Relaxed structures: GeBi4Te7

Biaxial strain was applied to GeBi4Te7 in the (0001) plane. Positive strain is tensile. Indices refer to the conventional cell of the ordered crystal (P-3m1). The atoms and the rest of the lattice relaxed, so that the only stress is the imposed one.

GeBi4Te7 (P-3m1), +2% biaxial strain in the (0001) plane, relaxed in rev-vdW-DF2 (VASP):
{"group": "P-3m1", "cell": {"a": 4.477, "c": 23.461}, "sites": [["Bi", "2d", "1/3", "2/3", 0.586], ["Bi", "2d", "1/3", "2/3", 0.844], ["Ge", "1a", 0, 0, 0], ["Te", "1b", 0, 0, 0.5], ["Te", "2c", 0, 0, 0.229], ["Te", "2d", "1/3", "2/3", 0.0692], ["Te", "2d", "1/3", "2/3", 0.341]]}

GeBi4Te7 (P-3m1), +3% biaxial strain in the (0001) plane, relaxed in rev-vdW-DF2 (VASP):
{"group": "P-3m1", "cell": {"a": 4.521, "c": 23.2}, "sites": [["Bi", "2d", "1/3", "2/3", 0.5861], ["Bi", "2d", "1/3", "2/3", 0.8436], ["Ge", "1a", 0, 0, 0], ["Te", "1b", 0, 0, 0.5], ["Te", "2c", 0, 0, 0.2292], ["Te", "2d", "1/3", "2/3", 0.0693], ["Te", "2d", "1/3", "2/3", 0.341]]}

GeBi4Te7 (P-3m1), +3% biaxial strain in the (0001) plane, other dimensions held, relaxed in rev-vdW-DF2 (VASP):
{"group": "P-3m1", "cell": {"a": 4.521, "c": 23.986}, "sites": [["Bi", "2d", "1/3", "2/3", 0.5846], ["Bi", "2d", "1/3", "2/3", 0.846], ["Ge", "1a", 0, 0, 0], ["Te", "1b", 0, 0, 0.5], ["Te", "2c", 0, 0, 0.2249], ["Te", "2d", "1/3", "2/3", 0.0683], ["Te", "2d", "1/3", "2/3", 0.3444]]}
